Tetragonal RbK2CrF7 from first principles

The starting structure is that of Rb3MnF7 (P4/mbm), with Mn replaced by Cr, and the Rb on one of its sites replaced by K.

Method
VASP relaxed the atoms and the lattice in PBE+U, with PBE PAW potentials (F, K_sv, Cr_pv, Rb_sv), a 520 eV cutoff, Gaussian smearing of 0.05 eV, U = 3.7 eV on Cr d and 3×3×4 k-points along the computed cell's own vectors. r2SCAN was run once at that geometry, with no U, from the same starting spins. Its potential for Cr has the 3p shell in the core. The spins are collinear and spin–orbit coupling is left out, so no moment has an orbital part. An atom's moment is the part within a sphere round it, so the atoms' moments needn't add up to the cell's. In a test, such moments on V to Ni lay typically 0.2 to 0.4 μB from measured ordered moments. In a test, a search of spin orders like the one below ended with antiparallel spins for three in four known antiferromagnets, and with parallel ones for seven in eight ferromagnets.

Computing times, on virtual CPUs of a shared Intel Xeon server
Method | k-points | Work | Runs | Total CPU time
PBE+U (VASP) | 3×3×4 | 1 cell of 22 atoms, relaxed | 4 | 1.9 h
r2SCAN (VASP) | 3×3×4 | 1 cell of 22 atoms, fixed geometry | 1 | 57 min
A total includes any relaxation, mostly from another method's geometry, and further runs for band edges, spin states, other properties or references, whose cells and meshes can differ.

The PBE+U formation energy is against the pure elements, each relaxed by the same method but with no U on Cr. It includes the fitted corrections of Wang et al. (2021) that the Materials Project uses: −0.462 eV for each F and −1.999 eV for each Cr. In a test on known compounds, such values lay typically 0.05 eV per atom from measured enthalpies, and over 0.18 in one case of ten. It doesn't show whether the crystal is stable against other compounds.

Results
Net spin moment of the 22-atom cell: PBE+U gives 4.00 μB, r2SCAN gives 4.00 μB
Formation energy: PBE+U gives −2.966 eV/atom
Volume: PBE+U gives 17.14 Å³ per atom

In PBE+U the state given has parallel spins, and a gap at the computed k-points. Its spins started with sizes of 4 μB on Cr. The crystal was first relaxed from a start with parallel spins, and one other pattern of signs was then tried at that geometry. The first state is the one given. The other had antiparallel spins that cancel, and lay within 1 meV per atom of Cr of it, above or below. So small a difference leaves the true order open. The relaxation kept the symmetry of the atoms and their starting spins. Any distortions of under 0.02 Å were then averaged out.

Structure
The crystal is tetragonal (P4/mbm). Its 22-atom cell in fractional coordinates:
a, b, c = 8.119, 8.119, 5.721 Å; α, β, γ = 90°, 90°, 90°
F 0.3885 0.8885 0.7682
F 0.6115 0.1115 0.7682
F 0.1115 0.3885 0.7682
F 0.8885 0.6115 0.7682
F 0.3885 0.8885 0.2318
F 0.8885 0.6115 0.2318
F 0.1115 0.3885 0.2318
F 0.6115 0.1115 0.2318
F 0 0 0.5
F 0.5 0.5 0.5
F 0.8356 0.3356 0
F 0.3356 0.1644 0
F 0.6644 0.8356 0
F 0.1644 0.6644 0
K 0.1947 0.6947 0.5
K 0.6947 0.8053 0.5
K 0.3053 0.1947 0.5
K 0.8053 0.3053 0.5
Cr 0 0.5 0
Cr 0.5 0 0
Rb 0.5 0.5 0
Rb 0 0 0

Spin moments in μB, in the same order of atoms:
PBE+U: −0.02 −0.02 −0.02 −0.02 −0.02 −0.02 −0.02 −0.02 0.00 0.00 0.02 0.02 0.02 0.02 0.00 0.00 0.00 0.00 2.00 2.00 0.00 0.00
r2SCAN: −0.02 −0.02 −0.02 −0.02 −0.02 −0.02 −0.02 −0.02 0.00 0.00 0.04 0.04 0.04 0.04 0.00 0.00 0.00 0.00 1.96 1.96 0.00 0.00